Computed properties of K3Ag3Bi2 (P-6m2)

K3Ag3Bi2 was modelled from K3Na3Bi2 (P-6m2; itself made from Na3Bi by substitution) by replacing Na by Ag.

Structure relaxed by r2SCAN in a DFT program. Relaxed separately: PBEsol, the machine-learned potential PET-OMat-S and r2SCAN+D3(BJ).

Computing times, on virtual CPUs of a shared Intel Xeon (Granite Rapids) server
Method | k-points | One run
r2SCAN | 8×8×4 | 3.3 min on 1 CPU
PBEsol | 8×8×4 | 1.9 min on 1 CPU
r2SCAN+D3(BJ) | 8×8×4 | 90 s on 1 CPU
HSE06+D4 | 4×4×2 | 2.6 min on 2 CPUs
PET-OMat-S | n/a | under 1 s on 1 CPU
One run is the wall time to compute the 8-atom cell from scratch, at fixed geometry with those k-points, plus any analysis of its bands, orbitals and charges, which differs between methods.

A machine-learned potential finds that this structure, once disturbed, distorts and gains at least 175 meV per atom.

data_K3Ag3Bi2
_symmetry_space_group_name_H-M 'P-6m2'
_symmetry_Int_Tables_number 187
_cell_length_a 5.446
_cell_length_b 5.446
_cell_length_c 9.867
_cell_angle_alpha 90
_cell_angle_beta 90
_cell_angle_gamma 120
loop_
_atom_site_label
_atom_site_fract_x
_atom_site_fract_y
_atom_site_fract_z
Ag1 0.3333 0.6667 0.3605
Ag2 0 0 0
K1 0.6667 0.3333 0.1662
K2 0 0 0.5
Bi1 0.6667 0.3333 0.5
Bi2 0.3333 0.6667 0

Property | Method and value
Formation energy (eV/atom) | r2SCAN gives −0.031, PBEsol gives 0.057, PET-OMat-S gives 0.000, r2SCAN+D3(BJ) gives −0.015
Volume per atom (Å³) | r2SCAN gives 31.68, PBEsol gives 30.36, PET-OMat-S gives 33.10, r2SCAN+D3(BJ) gives 30.43

It has no band gap in r2SCAN.

At 0 K, PET-OMat-S finds it unstable against strain.